Relaxed structures: Mo4S4SeTe3

Biaxial strain was applied to Mo4S4SeTe3 in the (0001) plane. Positive strain is tensile. The atoms and the rest of the lattice relaxed, so that the only stress is the imposed one.

Mo4S4SeTe3 (P3m1), -1% biaxial strain in the (0001) plane, relaxed in rev-vdW-DF2 (VASP):
{"group": "P3m1", "cell": {"a": 3.287, "c": 26.246}, "sites": [["Mo", "1a", 0, 0, 0.3571], ["Mo", "1a", 0, 0, 0.8905], ["Mo", "1c", "2/3", "1/3", 0.1182], ["Mo", "1c", "2/3", "1/3", 0.6376], ["S", "1a", 0, 0, 0.0605], ["S", "1a", 0, 0, 0.6948], ["S", "1c", "2/3", "1/3", 0.2999], ["S", "1c", "2/3", "1/3", 0.9475], ["Se", "1a", 0, 0, 0.1827], ["Te", "1a", 0, 0, 0.5637], ["Te", "1c", "2/3", "1/3", 0.4309], ["Te", "1c", "2/3", "1/3", 0.8166]]}

Mo4S4SeTe3 (P3m1), -0.5% biaxial strain in the (0001) plane, relaxed in rev-vdW-DF2 (VASP):
{"group": "P3m1", "cell": {"a": 3.303, "c": 26.192}, "sites": [["Mo", "1a", 0, 0, 0.3571], ["Mo", "1a", 0, 0, 0.8905], ["Mo", "1c", "2/3", "1/3", 0.1182], ["Mo", "1c", "2/3", "1/3", 0.6375], ["S", "1a", 0, 0, 0.0606], ["S", "1a", 0, 0, 0.6946], ["S", "1c", "2/3", "1/3", 0.3], ["S", "1c", "2/3", "1/3", 0.9474], ["Se", "1a", 0, 0, 0.1827], ["Te", "1a", 0, 0, 0.5637], ["Te", "1c", "2/3", "1/3", 0.4308], ["Te", "1c", "2/3", "1/3", 0.8167]]}

Mo4S4SeTe3 (P3m1), +0.5% biaxial strain in the (0001) plane, relaxed in rev-vdW-DF2 (VASP):
{"group": "P3m1", "cell": {"a": 3.337, "c": 26.083}, "sites": [["Mo", "1a", 0, 0, 0.3571], ["Mo", "1a", 0, 0, 0.8905], ["Mo", "1c", "2/3", "1/3", 0.1182], ["Mo", "1c", "2/3", "1/3", 0.6375], ["S", "1a", 0, 0, 0.0608], ["S", "1a", 0, 0, 0.6944], ["S", "1c", "2/3", "1/3", 0.3002], ["S", "1c", "2/3", "1/3", 0.9471], ["Se", "1a", 0, 0, 0.1826], ["Te", "1a", 0, 0, 0.5639], ["Te", "1c", "2/3", "1/3", 0.4306], ["Te", "1c", "2/3", "1/3", 0.8169]]}

Mo4S4SeTe3 (P3m1), +1% biaxial strain in the (0001) plane, relaxed in rev-vdW-DF2 (VASP):
{"group": "P3m1", "cell": {"a": 3.353, "c": 26.033}, "sites": [["Mo", "1a", 0, 0, 0.3571], ["Mo", "1a", 0, 0, 0.8905], ["Mo", "1c", "2/3", "1/3", 0.1183], ["Mo", "1c", "2/3", "1/3", 0.6375], ["S", "1a", 0, 0, 0.0609], ["S", "1a", 0, 0, 0.6943], ["S", "1c", "2/3", "1/3", 0.3003], ["S", "1c", "2/3", "1/3", 0.947], ["Se", "1a", 0, 0, 0.1825], ["Te", "1a", 0, 0, 0.5641], ["Te", "1c", "2/3", "1/3", 0.4305], ["Te", "1c", "2/3", "1/3", 0.817]]}

Mo4S4SeTe3 (P3m1), +1% biaxial strain in the (0001) plane, other dimensions held, relaxed in rev-vdW-DF2 (VASP):
{"group": "P3m1", "cell": {"a": 3.353, "c": 26.152}, "sites": [["Mo", "1a", 0, 0, 0.3573], ["Mo", "1a", 0, 0, 0.8904], ["Mo", "1c", "2/3", "1/3", 0.1183], ["Mo", "1c", "2/3", "1/3", 0.6374], ["S", "1a", 0, 0, 0.0611], ["S", "1a", 0, 0, 0.694], ["S", "1c", "2/3", "1/3", 0.3007], ["S", "1c", "2/3", "1/3", 0.9467], ["Se", "1a", 0, 0, 0.1822], ["Te", "1a", 0, 0, 0.5643], ["Te", "1c", "2/3", "1/3", 0.4303], ["Te", "1c", "2/3", "1/3", 0.8173]]}
